Computed properties of Ti2CuPtGa2 (P-6m2)

This crystal was built from Ti2RhPtGa2 (P-6m2) by replacing Rh by Cu.

Our DFT code relaxed the cell in r2SCAN, with our DFT code's soft PAW datasets, plane waves to 500 eV, Gaussian smearing of 0.1 eV. A copy was also relaxed with PBEsol (our DFT code).

Computing times, on virtual CPUs of a shared AMD EPYC server
Method | k-points | One run
r2SCAN (our DFT code) | 10×10×7 | 50 s on 1 CPU
PBEsol (our DFT code) | 10×10×7 | 30 s on 1 CPU
OFR2 (VASP) | 10×10×7 | not given
r2SCAN+SOC (our DFT code) | 10×10×7 | 1.8 min on 1 CPU
HSE06 (our DFT code) | 8×8×6 | 64 s on 4 CPUs
One run is the wall time to compute the 6-atom cell from scratch, at fixed geometry with those k-points, plus any analysis of its bands, orbitals and charges, which differs between methods.

The plasma energy is the unscreened one, from the bands' slopes on the Fermi surface, which was sampled on a fine grid of its own, and not on the k-mesh. It is not the plasmon's energy, which is shifted by transitions between bands. Among metals that have been measured, Drude fits to optical data mostly come within 10% of such values for simple and noble metals. They are up to about 40% lower for transition metals and their compounds, and lower still for strongly correlated ones. The mean over directions is a root mean square, and can be far from the value in any one direction: here the values in the basal plane and along c differ by a factor of up to 2.0. Spin-orbit coupling can matter with Pt: in tests on metals with 5d elements, it lowered the plasma energy by 5% typically and 17% at most. The product ρλ of resistivity and mean free path follows from the Fermi surface alone, which was sampled on a fine grid of its own, and not on the k-mesh. It assumes one mean free path λ for all electrons, and gives neither ρ nor λ by itself. The smaller it is, the less resistivity a thin film's or wire's surfaces add. As a guide to real films it is rough: among metals that have been measured, fits to resistivity against thickness match it for some, and are larger for most, at times tenfold. The mean over directions is a harmonic one, and can be far from the value in any one direction: here the values in the basal plane and along c differ by a factor of up to 4.0. Spin-orbit coupling can matter with Pt: in tests on W and Pt, it raised ρλ by 10 to 25%.

data_Ti2CuPtGa2
_symmetry_space_group_name_H-M 'P-6m2'
_symmetry_Int_Tables_number 187
_cell_length_a 4.299
_cell_length_b 4.299
_cell_length_c 5.559
_cell_angle_alpha 90
_cell_angle_beta 90
_cell_angle_gamma 120
loop_
_atom_site_label
_atom_site_fract_x
_atom_site_fract_y
_atom_site_fract_z
Ti1 0 0 0.2501
Ga1 0.3333 0.6667 0.5
Ga2 0.6667 0.3333 0
Cu1 0.3333 0.6667 0
Pt1 0.6667 0.3333 0.5

Property | r2SCAN | PBEsol
Formation energy (eV/atom) | −0.613 | −0.600
Volume per atom (Å³) | 14.83 | 14.55
Drude plasma energy (mean over directions), in eV | 4.58 | 4.52
Resistivity times mean free path, ρλ (mean over directions), in 10⁻¹⁶ Ω m² | 9.43 | 9.32

It has no band gap in r2SCAN, and the states at the Fermi level are mainly Ti d. It has none in HSE06 either.

At 0 K, PBEsol finds an imaginary vibration in a supercell of 192 atoms, which may only come from too few k-points, though PBEsol in the program VASP finds no imaginary vibration at the zone centre.